Crystal record: NbMo2Se4 (C2/m)

The starting structure is that of VMo2S4 (C2/m), with V replaced by Nb and S replaced by Se.

How was it computed?
The geometry is from PBEsol (GPAW, 500 eV cutoff) under symmetry constraints. Single-point runs followed with r2SCAN (VASP). Values from the machine-learned potential SevenNet-l3i5 follow a separate relaxation.

Computing times, on virtual CPUs of a shared server
Method | k-points | One run
PBEsol (GPAW) | 11×7×11 | 6.2 min on 8 CPUs
r2SCAN (VASP) | 11×7×11 | not given
SevenNet-l3i5 | n/a | under 1 s on 1 CPU
One run is the wall time to compute the 7-atom cell from scratch, at fixed geometry with those k-points, plus any analysis of its bands, orbitals and charges, which differs between methods.

A machine-learned potential finds that this structure, once disturbed, distorts and gains at least 9 meV per atom. The density of states is a broadened average over interpolated bands, and can be 20% or more from the value at the Fermi level itself.

Where are the atoms?
The crystal is monoclinic (C2/m). Its primitive cell in extended XYZ format, in Å:
7
Lattice="0 3.2391 0 6.2727 0 -0.0004 -2.765 -1.6195 -6.2902" pbc="T T T"
Se 1.276 1.62 -4.962
Se 5.293 1.62 -1.79
Se -1.786 0 -4.5
Se 2.232 0 -1.328
Nb 0 0 0
Mo 0.576 0 -3.201
Mo 2.931 1.62 -3.089

What is known of its stability?
At 0 K, SevenNet-l3i5 finds it unstable, with imaginary vibration at the zone centre (down to 37i cm⁻¹).

What does the calculation predict?
Property | Method and value
Formation energy (eV/atom) | PBEsol gives −0.579, SevenNet-l3i5 gives −0.518
Volume per atom (Å³) | PBEsol gives 18.26, SevenNet-l3i5 gives 19.96
Bulk modulus (GPa) | SevenNet-l3i5 gives 71
Density of states at E_F (states/eV per atom) | PBEsol gives 0.56, r2SCAN gives 0.49

It has no band gap in PBEsol, and the states at the Fermi level are mainly Mo d and Nb d. The tight-binding model GFN1-xTB has no result, as it relaxes the parent to another structure.